Relaxed structures from a DFT study of Na on Ti's site in SrTiO3 (Pm-3m)

They can include metastable forms and reference structures, such as a clean host or a free molecule. Learned potentials proposed many of the starting structures, and made any amorphous part.

A periodic cell (NaO36Sr12Ti11, charge -3), relaxed in r2SCAN:
60
Lattice="3.9067 7.8133 3.9067 3.9067 3.9067 -7.8133 -3.9067 7.8133 -3.9067" pbc="T T T"
O -1.732 9.695 -7.857
O 2.186 5.789 -7.82
Sr 0.028 7.834 -7.817
O 1.758 9.816 -7.808
Sr 0.075 11.734 -7.814
Sr 3.877 15.6 -7.834
Sr 3.941 7.809 -7.736
O 2.205 13.548 -7.646
O 3.884 9.944 -6.089
O 3.896 17.65 -6.071
O 2.04 7.825 -5.952
Ti 1.999 13.667 -5.863
O 2.048 15.622 -5.929
Ti 1.98 5.868 -5.823
O 5.702 7.982 -5.772
Ti -1.935 9.785 -5.842
Ti 1.991 9.779 -5.833
Ti 5.885 9.771 -5.833
O 5.717 15.583 -5.807
O 0.004 9.669 -5.671
O 1.798 11.699 -5.713
O 3.748 5.744 -5.574
O 3.904 13.571 -5.573
O -2.212 9.882 -4.073
Sr 0.011 3.91 -3.913
O -1.763 5.733 -3.929
O 1.65 5.97 -3.9
Sr 3.976 7.787 -3.92
Sr -3.833 7.853 -3.855
Sr -0.034 7.862 -3.869
O 2.242 9.651 -3.936
O 5.669 9.895 -3.903
Sr -0.027 11.726 -3.88
Sr 3.923 11.72 -3.879
O 1.7 13.738 -3.869
O 3.879 5.955 -2.155
O 0.168 9.885 -2.243
O 3.868 13.798 -2.185
O 2.09 3.919 -2.116
O -1.824 7.655 -2.072
Ti 1.969 5.86 -1.959
Ti 1.941 9.774 -1.953
O 2.111 11.723 -2.048
Ti 1.984 13.678 -1.967
Ti -1.927 5.862 -1.95
O 1.847 7.795 -1.885
Na -1.944 9.774 -1.95
Ti 5.866 9.78 -1.93
O 5.693 11.72 -1.877
O 1.849 15.628 -1.898
O 3.943 9.636 -1.758
O 0.003 5.676 -1.736
O -0.004 13.608 -1.741
Sr 0.005 7.833 -0.051
O 2.148 5.808 -0.026
Sr 3.913 7.816 0.011
O 1.734 9.838 -0.017
O 3.888 9.866 1.675
O 2.045 7.858 1.848
Ti 1.988 9.77 1.972

A periodic cell (NaO36Sr12Ti11, charge +1), relaxed in r2SCAN:
60
Lattice="3.9067 7.8133 3.9067 3.9067 3.9067 -7.8133 -3.9067 7.8133 -3.9067" pbc="T T T"
Ti 1.899 9.643 -9.815
O 0.631 12.304 -9.776
O 1.907 11.699 -9.627
O -1.826 9.834 -7.855
O 2.207 5.862 -7.759
O 1.904 9.766 -7.827
Sr 3.865 11.795 -7.829
Sr 3.833 15.568 -7.833
Sr -0.025 11.68 -7.597
O 2.054 13.696 -7.63
O 3.871 10.093 -5.96
O 3.914 17.533 -5.974
Ti 1.798 5.896 -5.877
O 0.032 6.09 -5.88
O 2.255 7.804 -5.879
Ti 5.752 9.747 -5.876
Ti 5.843 13.633 -5.862
O 5.457 8 -5.836
Ti -2.018 9.739 -5.845
O 0.025 9.657 -5.806
Ti 1.977 9.764 -5.839
O 1.819 11.723 -5.769
Ti 1.929 13.689 -5.842
O 2.008 15.648 -5.796
O 5.846 15.621 -5.846
O 3.948 13.621 -5.674
O 2.108 5.903 -3.975
O -2.065 9.815 -4.049
O -1.917 5.917 -3.913
O 2.102 9.736 -3.927
O 5.779 9.845 -3.914
Sr -0.078 11.717 -3.914
Sr 3.861 11.715 -3.916
Sr 3.837 15.668 -3.93
Sr 3.936 7.848 -3.801
Sr -0.086 7.917 -3.845
O 1.926 13.668 -3.838
O 0.168 9.948 -2.099
O 1.964 3.963 -2.01
O -0.024 5.939 -1.987
O 1.921 7.843 -1.968
O 5.79 11.789 -1.956
Ti 1.865 13.645 -1.968
O 1.82 15.625 -2.02
Ti 1.934 5.918 -1.946
O 3.894 5.939 -1.906
O 3.965 9.706 -1.859
Ti 1.945 9.804 -1.944
Ti 5.853 9.816 -1.942
Na -1.899 9.933 -1.934
O 2.181 11.763 -1.937
O -0.026 13.503 -1.917
Sr 0.031 3.937 -0.071
O 1.952 5.89 -0.036
Sr 3.87 7.829 -0.035
O 1.852 9.804 0.014
Sr 3.908 11.701 -0.006
O 3.903 9.854 1.784
O 2.069 7.867 1.909
Sr 3.826 7.701 3.726

A periodic cell (NaO36Sr12Ti11, atomic moments summing to 0.9 μB), relaxed in r2SCAN:
60
Lattice="3.9067 7.8133 3.9067 3.9067 3.9067 -7.8133 -3.9067 7.8133 -3.9067" pbc="T T T"
Ti 1.887 9.611 -9.819
O 0.625 12.341 -9.758
O 1.834 11.723 -9.646
O 1.868 9.828 -7.86
O 2.228 5.84 -7.762
O -1.806 9.816 -7.844
Sr 3.884 11.791 -7.826
Sr 3.808 15.564 -7.822
O 2.063 13.656 -7.638
Sr -0.076 11.66 -7.548
O 3.863 10.104 -5.981
O 3.918 17.551 -6.016
Ti 1.801 5.899 -5.879
O 0.03 6.084 -5.921
O 2.249 7.81 -5.909
Ti 5.732 9.74 -5.872
Ti 5.844 13.616 -5.869
Ti 1.923 13.679 -5.856
O 1.879 3.974 -5.84
O 5.431 7.995 -5.844
O 0.021 9.631 -5.785
Ti -2.033 9.722 -5.825
Ti 1.967 9.78 -5.837
O 1.776 11.714 -5.766
O 2.019 15.64 -5.81
O 5.828 15.61 -5.845
O 3.946 13.603 -5.653
O 2.078 5.913 -3.969
O -2.094 9.752 -4.035
Sr 0.021 3.896 -3.904
O -1.883 5.936 -3.906
Sr -0.036 7.899 -3.877
O 2.127 9.726 -3.925
O 5.753 9.846 -3.915
Sr -0.077 11.718 -3.918
Sr 3.865 11.707 -3.911
Sr 3.832 15.676 -3.925
Sr 3.916 7.845 -3.807
O 1.887 13.651 -3.842
O 0.168 9.95 -2.111
O 1.961 3.96 -1.974
O -0.039 5.95 -1.971
Ti 1.852 13.642 -1.985
O 1.801 15.605 -2.021
Ti 1.93 5.909 -1.938
O 3.88 5.952 -1.935
O 1.903 7.848 -1.944
Ti 1.944 9.803 -1.947
Ti 5.852 9.801 -1.93
Na -1.879 9.958 -1.931
O 2.195 11.764 -1.915
O -0.034 13.48 -1.886
O 3.965 9.697 -1.833
Sr 0.013 3.935 -0.087
O 1.975 5.886 -0.026
Sr 3.885 7.817 -0.036
O 1.82 9.81 0.018
O 3.896 9.857 1.763
O 2.082 7.859 1.897
Sr 3.814 7.679 3.706

A periodic cell (NaO78Sr26Ti25, charge -3), relaxed in r2SCAN:
130
Lattice="11.72 3.9067 0 0 11.72 -3.9067 3.9067 0 11.72" pbc="T T T"
O 7.815 9.827 -2.101
O 2.08 11.567 -2.074
O 11.711 13.742 -2.12
Ti 1.938 9.788 -1.965
Ti 5.845 9.765 -1.96
Ti 9.772 9.766 -1.963
O 9.867 11.704 -2.018
Ti 9.742 13.682 -1.951
O 1.84 7.765 -1.915
O 5.787 11.692 -1.91
O 3.923 9.601 -1.838
O 11.708 9.638 -1.821
O 7.853 13.537 -1.803
O 1.733 2.039 -0.177
Sr 3.874 11.746 -0.062
Sr 0.042 0.049 0.036
Sr 3.862 3.892 0.001
Sr 7.827 3.913 -0.009
O 2.081 5.81 -0.025
O 9.904 5.806 -0.011
O 5.666 5.915 -0.018
Sr 3.891 7.807 0.003
Sr 7.819 7.823 -0.025
Sr 11.743 7.794 0.036
O 5.991 9.693 -0.024
O 1.808 9.819 -0.005
O 9.62 9.836 -0.005
Sr 7.803 11.716 -0.002
Sr 11.727 11.729 -0.027
O 9.946 13.621 -0.013
O 4.062 2.06 1.705
O 7.758 5.999 1.774
O 3.901 9.901 1.786
O 11.687 9.941 1.809
O 5.944 11.727 1.846
Na 1.947 1.958 1.939
Ti 5.832 1.964 1.946
O 6.01 3.921 1.875
Ti 1.957 5.846 1.944
Ti 5.872 5.858 1.933
Ti 9.784 5.858 1.941
O 9.83 7.845 1.882
O 2.054 7.865 1.884
Ti 5.847 9.772 1.942
Ti 9.774 9.775 1.94
Ti 9.761 13.68 1.945
O 9.604 3.896 1.999
O 1.805 4.067 2.04
O 5.738 7.83 1.989
Ti 1.953 9.76 1.951
O 9.637 11.742 2.003
O 3.898 5.792 2.089
O 7.795 9.703 2.072
O 11.715 13.594 2.092
O 11.552 5.755 2.168
O 5.702 2.013 3.887
Sr 3.856 3.866 3.852
Sr 7.795 3.908 3.893
Sr 11.758 3.933 3.884
O 5.983 5.801 3.886
O 9.515 5.931 3.921
Sr 3.909 7.804 3.888
Sr 7.798 7.826 3.879
Sr 11.751 7.781 3.857
O 9.895 9.709 3.895
O 5.716 9.82 3.873
O 13.523 9.894 3.924
Sr 3.902 11.7 3.907
Sr 7.815 11.723 3.904
Sr 11.713 11.73 3.901
O 13.831 13.598 3.907
O 9.621 13.74 3.881
O 2.152 1.876 4.057
O 7.818 2.06 5.669
O 3.888 5.95 5.711
O 11.683 5.961 5.701
O 5.938 7.804 5.733
O 7.81 9.847 5.699
O 11.73 13.763 5.666
O 9.847 3.918 5.781
Ti 13.688 5.849 5.835
Ti 5.861 5.858 5.844
Ti 9.767 5.864 5.83
O 13.745 7.837 5.826
Ti 13.676 9.769 5.839
O 9.855 11.718 5.775
Ti 5.854 1.952 5.868
O 5.752 3.911 5.884
O 9.66 7.817 5.916
Ti 5.857 9.767 5.859
Ti 9.766 9.767 5.85
O 5.773 11.698 5.869
Ti 9.768 13.675 5.872
Ti 13.669 13.678 5.859
O 13.559 3.908 5.979
O 7.784 5.769 6.02
O 3.907 9.68 5.98
O 11.707 9.687 5.989
O 13.577 11.73 5.953
O 3.913 1.88 6.088
O 6.068 1.883 7.748
Sr 3.904 3.929 7.79
Sr 7.817 3.903 7.807
Sr 11.709 3.916 7.802
O 9.89 5.793 7.806
O 5.685 5.939 7.782
Sr 3.896 7.829 7.811
Sr 7.815 7.805 7.797
Sr 11.715 7.814 7.797
O 5.999 9.638 7.765
O 13.802 9.718 7.816
O 9.622 9.828 7.795
Sr 11.731 11.706 7.822
Sr 7.776 11.756 7.842
O 10.01 13.605 7.769
O 13.528 13.73 7.802
O 13.444 5.929 7.85
O 3.881 2.024 9.512
O 5.951 3.908 9.616
O 7.8 5.936 9.599
O 13.756 3.904 9.714
Ti 5.857 5.872 9.749
Ti 13.682 5.867 9.733
O 9.87 7.794 9.681
Ti 5.849 1.969 9.769
O 9.671 3.897 9.815
Ti 9.773 5.86 9.759
O 13.577 7.808 9.84
O 7.833 1.859 9.902
O 11.696 5.758 9.927

A periodic cell (NaO78Sr26Ti25, charge -1), relaxed in r2SCAN:
130
Lattice="11.72 3.9067 0 0 11.72 -3.9067 3.9067 0 11.72" pbc="T T T"
O 1.947 7.806 -1.978
Ti 1.892 9.687 -1.95
Ti 5.831 9.809 -1.952
O 7.804 9.797 -2.013
Ti 9.764 9.783 -1.954
O 1.794 11.701 -1.954
O 5.835 11.726 -1.969
O 11.717 13.622 -2.043
O 0.019 5.804 -1.914
O 5.843 7.832 -1.946
O 3.852 9.881 -1.883
O 9.825 11.696 -1.927
O 7.878 13.538 -1.862
Ti 9.747 13.702 -1.943
O 1.886 2.004 -0.166
Sr 11.736 7.809 -0.063
Sr 7.77 7.865 -0.057
Sr 3.863 3.869 -0.016
Sr 7.808 3.877 -0.036
O 2.016 5.893 -0.017
O 5.771 5.854 0.012
Sr 3.889 7.826 -0.016
O 1.877 9.745 0.012
O 5.926 9.764 -0.014
O 9.728 9.754 0.019
Sr 7.81 11.721 -0.004
Sr 11.697 11.725 -0.023
Sr 3.857 11.775 -0.01
O 9.886 13.68 0.015
O 10.013 5.833 0.077
O 4.086 2.125 1.842
O 6.13 3.947 1.95
Ti 9.616 5.86 1.939
O 7.844 6.117 1.88
O 5.671 7.802 1.928
O 3.932 9.953 1.865
O 11.694 10.104 1.914
O 6.044 11.706 1.943
Ti 5.869 1.981 1.969
Na 2.005 2.091 1.957
O 9.575 3.925 1.969
O 1.571 4.093 1.972
O 12.199 4.597 1.99
O 3.9 5.636 2.025
Ti 1.881 5.843 1.956
Ti 5.76 5.838 1.956
O 10.119 7.772 1.972
O 2.181 7.853 1.966
O 7.838 9.541 1.999
Ti 1.971 9.718 1.97
Ti 5.85 9.749 1.952
Ti 9.789 9.732 1.961
O 9.563 11.712 1.959
O 11.733 13.528 2.044
Ti 9.743 13.623 1.981
O 5.816 1.958 3.913
Sr 3.875 3.847 3.923
Sr 7.805 3.876 3.942
O 9.879 5.843 3.866
O 5.927 5.874 3.887
Sr 3.903 7.799 3.929
Sr 7.8 7.825 3.948
O 5.817 9.738 3.883
O 9.832 9.751 3.912
O 13.62 9.819 3.942
Sr 3.899 11.686 3.902
Sr 7.81 11.703 3.927
Sr 11.714 11.721 3.943
O 9.708 13.649 3.908
O 13.777 13.639 3.923
Sr 11.743 7.809 3.993
O 2.053 1.995 4.081
Sr 11.711 3.817 4.122
O 7.836 2.098 5.766
O 5.754 3.916 5.841
O 3.919 5.966 5.808
O 5.975 7.809 5.835
O 7.823 9.843 5.786
O 5.805 11.696 5.792
O 11.74 13.741 5.755
Ti 5.871 1.926 5.888
O 9.872 3.909 5.908
Ti 5.859 5.838 5.855
O 7.839 5.761 5.862
Ti 9.792 5.848 5.878
Ti 13.681 5.833 5.859
O 11.718 5.965 5.883
O 9.673 7.806 5.857
O 13.791 7.838 5.935
O 3.922 9.663 5.908
Ti 5.869 9.743 5.864
O 11.721 9.666 5.943
Ti 13.676 9.75 5.868
Ti 9.759 9.768 5.877
O 9.863 11.707 5.868
O 13.585 11.72 5.919
Ti 13.653 13.648 5.856
Ti 9.756 13.661 5.882
O 3.938 1.832 6.017
O 13.573 3.898 5.95
Sr 3.899 11.649 7.654
O 6.026 1.961 7.761
Sr 3.915 3.902 7.802
Sr 7.833 3.888 7.806
Sr 11.72 3.899 7.837
O 5.835 5.895 7.788
O 9.825 5.879 7.832
Sr 3.884 7.792 7.811
Sr 7.817 7.802 7.808
Sr 11.721 7.813 7.833
O 5.941 9.756 7.793
O 9.678 9.761 7.818
O 13.74 9.77 7.84
Sr 11.723 11.723 7.839
O 9.932 13.68 7.79
O 13.618 13.686 7.819
O 13.551 5.887 7.891
Sr 7.758 11.778 7.852
O 3.908 2.006 9.597
O 5.934 3.924 9.682
O 7.817 5.897 9.716
Ti 13.682 5.869 9.743
Ti 5.846 1.93 9.776
O 7.853 1.877 9.827
O 9.724 3.906 9.757
O 13.724 3.904 9.774
Ti 5.867 5.82 9.761
Ti 9.753 5.861 9.784
O 13.625 7.811 9.824
O 11.717 5.831 9.928

A periodic cell (NaO36Sr12Ti11, charge -3), relaxed in r2SCAN:
60
Lattice="3.9067 7.8133 3.9067 3.9067 3.9067 -7.8133 -3.9067 7.8133 -3.9067" pbc="T T T"
Sr 0.047 11.771 -11.672
Ti 1.949 9.757 -9.77
Sr 0.042 11.759 -7.864
Sr 3.856 11.765 -7.863
Sr 3.857 15.574 -7.861
Sr 3.952 7.765 -7.765
O 1.974 9.723 -7.804
O 1.927 13.659 -7.663
Ti 1.958 5.866 -5.852
O 3.756 5.86 -5.86
Ti -1.946 9.775 -5.855
O 0.018 9.776 -5.913
Ti 1.955 9.765 -5.863
O 3.898 9.82 -5.871
Ti 5.861 9.775 -5.857
Ti 1.944 13.663 -5.865
Ti 5.858 13.674 -5.86
O 5.843 15.583 -5.866
O 3.894 17.542 -5.86
O -0.034 5.891 -5.845
O 1.924 7.83 -5.849
O 5.862 7.972 -5.848
O 1.928 11.702 -5.819
O 3.907 13.655 -5.846
O 1.946 15.625 -5.824
O -1.932 9.782 -4.057
Sr 3.951 7.77 -3.953
O 1.917 5.882 -3.89
Sr -0.046 7.856 -3.861
O 1.994 9.744 -3.924
O 5.867 9.819 -3.896
Sr -0.045 11.675 -3.857
Sr 3.906 11.725 -3.906
O 1.955 13.655 -3.872
O 5.822 13.678 -3.909
Sr 3.906 15.62 -3.912
O 1.981 3.924 -1.996
Ti 1.949 5.858 -1.951
O -1.952 7.654 -1.966
O 1.98 7.795 -1.965
O 3.939 9.735 -1.965
Na -1.954 9.766 -1.953
O 0.149 9.769 -1.956
Ti 1.946 9.757 -1.963
O 2.004 11.719 -1.97
O 0.012 13.714 -1.955
Ti 1.959 13.672 -1.959
O 1.961 15.627 -1.989
O 0.008 5.803 -1.944
O 3.888 5.851 -1.898
Ti 5.853 9.765 -1.948
O 5.808 11.72 -1.936
O 1.931 5.903 -0.01
Sr 3.908 7.817 0.004
O 1.988 9.759 0.001
O 5.86 9.784 -0.034
Sr 3.905 11.715 0.001
O 1.944 13.62 -0.011
O 3.905 9.783 1.934
O 1.968 7.856 1.957

A periodic cell (NaO36Sr12Ti11, charge -1), relaxed in HSE06:
60
Lattice="3.9067 7.8133 3.9067 3.9067 3.9067 -7.8133 -3.9067 7.8133 -3.9067" pbc="T T T"
Ti 1.882 9.672 -9.784
O 1.85 11.699 -9.771
O 0.565 12.393 -9.722
O -1.817 9.825 -7.852
Sr 3.841 11.773 -7.858
O 2.206 5.872 -7.752
O 1.909 9.739 -7.823
Sr 3.851 15.594 -7.788
Sr -0.036 11.635 -7.617
O 2.121 13.701 -7.62
O 3.886 10.119 -5.975
O 3.909 17.552 -5.978
Ti 1.797 5.896 -5.867
O 0.048 6.139 -5.898
O 2.317 7.794 -5.865
Ti 5.743 9.744 -5.87
Ti 5.846 13.62 -5.865
Ti 1.936 13.678 -5.866
O 5.812 15.631 -5.85
O 5.463 8.015 -5.85
O 0.062 9.594 -5.819
Ti -2.024 9.736 -5.827
Ti 1.971 9.745 -5.844
O 1.784 11.713 -5.791
O 2.031 15.64 -5.796
O 3.962 13.587 -5.655
O -1.991 9.849 -4.076
O 2.064 5.907 -3.964
Sr -0.062 11.725 -3.951
Sr -0.001 3.907 -3.898
O -1.896 5.851 -3.925
O 2.131 9.736 -3.926
O 5.774 9.84 -3.909
Sr 3.868 11.707 -3.92
Sr 3.834 15.671 -3.938
Sr 3.904 7.849 -3.809
Sr -0.115 7.905 -3.847
O 1.909 13.664 -3.835
O 0.183 10.005 -2.098
O 1.994 3.983 -2
O -0.031 5.925 -1.968
Ti 1.944 5.901 -1.951
O 1.873 7.848 -1.968
Ti 1.932 9.801 -1.957
Ti 1.848 13.635 -1.973
O 1.79 15.623 -1.993
O 3.893 5.974 -1.941
Ti 5.825 9.799 -1.925
Na -1.89 9.932 -1.942
O 2.231 11.761 -1.947
O 5.685 11.779 -1.95
O -0.011 13.472 -1.903
O 3.96 9.648 -1.841
Sr -0.002 3.94 -0.078
O 1.98 5.915 -0.031
Sr 3.881 7.821 -0.026
O 1.848 9.797 0.022
O 3.913 9.901 1.798
O 2.124 7.878 1.934
Sr 3.858 7.706 3.796

A periodic cell (NaO36Sr12Ti11, charge -3), relaxed in HSE06:
60
Lattice="3.9067 7.8133 3.9067 3.9067 3.9067 -7.8133 -3.9067 7.8133 -3.9067" pbc="T T T"
O -1.748 9.702 -7.859
O 2.169 5.788 -7.821
Sr 0.029 7.833 -7.82
O 1.774 9.813 -7.807
Sr 0.063 11.725 -7.803
Sr 3.889 15.613 -7.819
Sr 3.929 7.818 -7.748
O 2.192 13.55 -7.64
O 3.881 9.94 -6.075
O 3.894 17.649 -6.053
O 2.036 7.825 -5.943
Ti 2.004 13.668 -5.876
O 2.043 15.623 -5.921
Ti 1.993 5.866 -5.819
O 5.707 7.988 -5.772
Ti -1.936 9.784 -5.828
Ti 1.992 9.78 -5.832
Ti 5.886 9.758 -5.828
O 5.734 15.58 -5.805
O 0.005 9.67 -5.689
O 1.81 11.698 -5.719
O 3.742 5.74 -5.592
O 3.904 13.573 -5.59
O -2.203 9.883 -4.08
Sr 0.004 3.914 -3.914
O -1.782 5.734 -3.931
O 1.67 5.967 -3.9
Sr -3.845 7.834 -3.871
Sr 3.967 7.795 -3.909
Sr -0.027 7.851 -3.879
O 2.226 9.655 -3.937
O 5.684 9.897 -3.903
Sr -0.02 11.731 -3.896
Sr 3.924 11.721 -3.881
O 1.718 13.734 -3.866
O 0.174 9.885 -2.234
O 3.864 13.798 -2.166
O 2.08 3.921 -2.109
O 3.878 5.952 -2.14
O -1.827 7.647 -2.065
Ti -1.929 5.874 -1.954
Ti 1.972 5.861 -1.955
Na -1.945 9.773 -1.951
Ti 1.927 9.779 -1.952
O 2.105 11.723 -2.045
Ti 1.989 13.682 -1.972
O 1.858 7.794 -1.892
Ti 5.859 9.777 -1.923
O 5.702 11.719 -1.876
O 1.853 15.628 -1.904
O 0.005 5.683 -1.753
O 3.946 9.64 -1.774
O -0.006 13.607 -1.762
O 2.129 5.808 -0.029
Sr 0.018 7.828 -0.044
Sr 3.908 7.815 0.01
O 1.748 9.838 -0.016
O 3.887 9.864 1.69
O 2.042 7.859 1.857
Ti 1.99 9.769 1.973

A periodic cell (NaO36Sr12Ti11, charge -2, net moment 1 μB), relaxed in HSE06:
60
Lattice="3.9067 7.8133 3.9067 3.9067 3.9067 -7.8133 -3.9067 7.8133 -3.9067" pbc="T T T"
O -1.807 9.669 -7.861
O 2.104 5.773 -7.812
Sr 0.043 7.818 -7.817
O 1.831 9.823 -7.816
Sr 0.089 11.735 -7.813
Sr 3.911 11.713 -7.782
Sr 3.92 7.794 -7.734
O 2.123 13.531 -7.64
O 1.996 7.798 -5.962
O 3.862 9.943 -6.009
O 3.905 17.71 -6.002
Ti 2.004 13.691 -5.877
O 2.074 15.633 -5.933
Ti 1.991 5.849 -5.831
O 5.668 8.002 -5.792
O 0.007 9.659 -5.76
Ti -1.925 9.821 -5.838
Ti 1.976 9.779 -5.829
Ti 5.872 9.761 -5.818
O 5.702 15.568 -5.804
O 3.744 5.698 -5.664
O 1.793 11.697 -5.708
O 3.894 13.555 -5.644
O -2.106 9.888 -4.08
Sr 3.995 7.765 -3.95
Sr -0.038 11.801 -3.951
Sr 0.016 3.918 -3.892
O 1.715 5.975 -3.9
Sr 0.004 7.842 -3.945
Sr -3.849 7.871 -3.866
O 2.16 9.587 -3.93
O 5.709 9.888 -3.89
Sr 3.923 11.717 -3.905
O 1.746 13.747 -3.861
O 2.117 3.928 -2.123
O 3.851 6.022 -2.084
O -1.697 7.645 -2.086
O 0.227 10.22 -2.114
O 1.97 11.642 -2.07
O 3.82 13.689 -2.116
Ti -1.884 5.878 -1.954
Ti 1.956 5.853 -1.959
Na -1.914 9.782 -1.954
Ti 1.948 13.746 -1.964
O 1.681 7.821 -1.903
Ti 2.055 9.671 -1.934
Ti 5.933 9.786 -1.931
O 5.683 11.696 -1.859
O 1.864 15.613 -1.88
O 0.01 5.589 -1.805
O 3.909 9.619 -1.814
O -0.021 13.623 -1.801
O 2.069 5.844 -0.036
Sr 3.924 7.816 0.048
O 1.829 9.787 -0.005
Sr 0.031 11.707 -0.01
O 2.071 13.512 -0.028
O 3.905 9.876 1.765
O 2.037 7.86 1.887
Ti 1.986 9.767 1.974

A periodic cell (NaO36Sr12Ti11, charge +1), relaxed in HSE06:
60
Lattice="3.9067 7.8133 3.9067 3.9067 3.9067 -7.8133 -3.9067 7.8133 -3.9067" pbc="T T T"
Na 1.919 13.712 -9.768
O 0.954 11.834 -9.593
O 2.059 11.304 -8.951
O 1.714 10.148 -8.09
O -1.756 9.89 -7.905
Sr 3.705 15.511 -7.928
O 2.303 5.908 -7.795
Sr 4.033 11.882 -7.651
O 2.003 13.73 -7.628
Sr -0.184 11.807 -7.488
O 3.9 17.289 -6.194
O 3.84 9.974 -6.069
O 0.036 5.95 -5.974
O 2.088 7.889 -6.035
O 2.056 4.016 -5.929
Ti 1.788 5.914 -5.898
O 5.625 7.976 -5.9
Ti 1.879 13.704 -5.863
Ti -2.032 9.735 -5.816
O 0.043 9.741 -5.795
Ti 5.721 9.74 -5.828
O 1.898 11.742 -5.777
Ti 5.877 13.644 -5.786
O 1.873 15.664 -5.766
Ti 1.954 9.838 -5.697
O 3.973 13.73 -5.669
O -2.158 9.7 -4.063
O 2.101 5.987 -4.046
O -1.823 6.078 -3.96
O 5.683 9.838 -3.951
Sr 0.057 3.877 -3.922
Sr 0.032 7.894 -3.907
O 2.136 9.749 -3.927
Sr -0.13 11.733 -3.878
Sr 3.855 11.737 -3.873
Sr 3.765 15.673 -3.931
Sr 3.915 7.867 -3.763
O 1.893 13.646 -3.848
Ti -2.069 5.653 -2.224
O 0.146 9.805 -2.128
O 1.915 15.637 -2.106
O -1.819 3.925 -1.969
O 0.02 5.922 -2.02
O 2.008 7.866 -1.961
Ti 1.82 13.678 -2.036
O 1.911 3.968 -1.941
Ti 1.879 5.948 -1.878
O 3.881 5.889 -1.906
Ti 1.908 9.817 -1.862
O 3.968 9.844 -1.859
Ti 5.844 9.796 -1.92
O 2.033 11.778 -1.9
O -0.035 13.629 -1.89
Sr 0.045 3.989 -0.071
O 1.957 5.965 -0.029
Sr 3.875 7.833 -0.024
O 1.834 9.82 0.011
O 3.918 9.788 1.693
O 1.992 7.899 1.955
Sr 3.817 7.727 3.78

A periodic cell (NaO36Sr12Ti11, net moment 1 μB), relaxed in HSE06:
60
Lattice="3.9067 7.8133 3.9067 3.9067 3.9067 -7.8133 -3.9067 7.8133 -3.9067" pbc="T T T"
Ti 1.892 9.597 -9.807
O 1.859 11.724 -9.675
O 0.693 12.308 -9.745
O -1.817 9.822 -7.859
O 1.881 9.816 -7.86
O 2.226 5.85 -7.752
Sr 3.893 11.775 -7.817
Sr 3.822 15.574 -7.802
O 2.08 13.664 -7.63
Sr -0.107 11.646 -7.545
O 3.865 10.097 -5.983
O 3.921 17.538 -6.007
Ti 1.775 5.9 -5.881
O 0.026 6.079 -5.916
O 2.23 7.805 -5.893
Ti 5.723 9.731 -5.864
Ti 5.844 13.604 -5.871
Ti 1.925 13.682 -5.87
O 5.843 15.614 -5.852
O 1.887 3.975 -5.849
O 5.427 8.007 -5.848
O 0.028 9.639 -5.803
Ti -2.042 9.719 -5.807
Ti 1.964 9.783 -5.845
O 1.785 11.714 -5.775
O 2.003 15.638 -5.812
O 3.953 13.612 -5.652
O 2.068 5.91 -3.977
O -2.085 9.757 -4.049
O -1.888 5.941 -3.897
Sr -0.008 7.888 -3.895
O 2.123 9.736 -3.933
O 5.757 9.85 -3.919
Sr -0.061 11.723 -3.933
Sr 3.846 11.706 -3.911
Sr 3.806 15.678 -3.926
Sr 3.89 7.865 -3.803
O 1.886 13.647 -3.829
O 0.182 9.949 -2.122
O 1.957 3.966 -1.973
O -0.025 5.944 -1.968
O 1.921 7.848 -1.953
Ti 1.928 9.806 -1.95
Ti 1.833 13.641 -1.984
O 1.807 15.611 -2.019
Ti 1.933 5.907 -1.93
O 3.886 5.938 -1.935
Ti 5.839 9.804 -1.92
Na -1.864 9.971 -1.936
O 2.183 11.766 -1.91
O -0.032 13.49 -1.883
O 3.967 9.707 -1.847
Sr -0.008 3.939 -0.073
O 1.97 5.903 -0.029
Sr 3.888 7.825 -0.04
O 1.827 9.801 0.021
Sr 3.924 11.697 -0.002
O 3.898 9.857 1.771
O 2.073 7.868 1.91
Sr 3.788 7.675 3.718

A periodic cell (NaO36Sr12Ti11, charge -1), relaxed in DD-RSH-CAM:
60
Lattice="3.9067 7.8133 3.9067 3.9067 3.9067 -7.8133 -3.9067 7.8133 -3.9067" pbc="T T T"
Ti 1.887 9.665 -9.785
O 1.878 11.679 -9.775
O 0.604 12.364 -9.724
O -1.829 9.828 -7.858
Sr 3.838 11.775 -7.854
O 1.916 9.738 -7.825
Sr 3.835 15.588 -7.801
O 2.184 5.872 -7.741
Sr -0.032 11.638 -7.617
O 2.112 13.701 -7.605
O 3.884 10.096 -5.968
O 3.913 17.541 -5.965
Ti 1.764 5.898 -5.865
O 0.025 6.123 -5.894
O 2.287 7.789 -5.865
O 5.496 8.026 -5.853
Ti 5.743 9.756 -5.873
Ti 5.849 13.629 -5.865
Ti 1.934 13.681 -5.857
O 5.819 15.626 -5.851
O 0.061 9.609 -5.829
Ti -2.025 9.741 -5.837
Ti 1.968 9.75 -5.848
O 1.799 11.713 -5.79
O 2.016 15.646 -5.793
O 3.963 13.604 -5.658
O -1.983 9.847 -4.091
O 2.059 5.905 -3.971
O -1.912 5.846 -3.924
O 2.125 9.737 -3.93
O 5.782 9.845 -3.909
Sr -0.068 11.712 -3.938
Sr 3.862 11.706 -3.924
Sr 3.825 15.675 -3.936
Sr -0.121 7.917 -3.843
Sr 3.91 7.851 -3.818
O 1.908 13.666 -3.832
O 0.201 9.981 -2.086
O 1.99 3.988 -2.005
O -0.025 5.92 -1.976
Ti 1.947 5.904 -1.954
O 1.895 7.848 -1.97
Ti 1.943 9.8 -1.96
Ti 1.844 13.64 -1.971
O 1.8 15.628 -1.987
O 3.893 5.964 -1.937
O 3.968 9.665 -1.855
Ti 5.835 9.8 -1.93
Na -1.878 9.926 -1.943
O 2.207 11.764 -1.949
O 5.701 11.785 -1.946
O -0.013 13.501 -1.909
Sr 0.001 3.936 -0.071
O 1.972 5.916 -0.037
Sr 3.878 7.822 -0.024
O 1.865 9.799 0.023
Sr 3.898 11.713 0.011
O 3.912 9.889 1.809
O 2.105 7.885 1.941
Sr 3.851 7.714 3.798
